Relaxed structures: AgCuAl2

In AgCuAl2, every Ag atom was replaced by Co or Ni. Each began in the structure of AgCuAl2, and the atoms and the lattice relaxed within its symmetry.

AgCuAl2 (P-6m2), relaxed in PBE (VASP):
{"group": "P-6m2", "cell": {"a": 2.889, "c": 8.509}, "sites": [["Ag", "1f", "2/3", "1/3", 0.5], ["Al", "2g", 0, 0, 0.2325], ["Cu", "1e", "2/3", "1/3", 0]]}

AgCuAl2 (P-6m2), relaxed in rSCAN (VASP):
{"group": "P-6m2", "cell": {"a": 2.85, "c": 8.452}, "sites": [["Ag", "1f", "2/3", "1/3", 0.5], ["Al", "2g", 0, 0, 0.2318], ["Cu", "1e", "2/3", "1/3", 0]]}

CoCuAl2 (P-6m2), spin-polarized, relaxed in PBE (VASP):
{"group": "P-6m2", "cell": {"a": 2.764, "c": 7.883}, "sites": [["Al", "2g", 0, 0, 0.2645], ["Co", "1f", "2/3", "1/3", 0.5], ["Cu", "1e", "2/3", "1/3", 0]]}

CoCuAl2 (P-6m2), spin-polarized, relaxed in rSCAN (VASP):
{"group": "P-6m2", "cell": {"a": 2.735, "c": 7.815}, "sites": [["Al", "2g", 0, 0, 0.2624], ["Co", "1f", "2/3", "1/3", 0.5], ["Cu", "1e", "2/3", "1/3", 0]]}

NiCuAl2 (P-6m2), relaxed in rSCAN (VASP):
{"group": "P-6m2", "cell": {"a": 2.746, "c": 7.79}, "sites": [["Al", "2g", 0, 0, 0.2617], ["Cu", "1e", "2/3", "1/3", 0], ["Ni", "1f", "2/3", "1/3", 0.5]]}

NiCuAl2 (P-6m2), held on the lattice of AgCuAl2, relaxed in PBE (VASP):
{"group": "P-6m2", "cell": {"a": 2.888, "c": 8.51}, "sites": [["Al", "2g", 0, 0, 0.2684], ["Cu", "1e", "2/3", "1/3", 0], ["Ni", "1f", "2/3", "1/3", 0.5]]}

NiCuAl2 (P-6m2), held on the lattice of AgCuAl2, relaxed in rSCAN (VASP):
{"group": "P-6m2", "cell": {"a": 2.85, "c": 8.45}, "sites": [["Al", "2g", 0, 0, 0.2687], ["Cu", "1e", "2/3", "1/3", 0], ["Ni", "1f", "2/3", "1/3", 0.5]]}
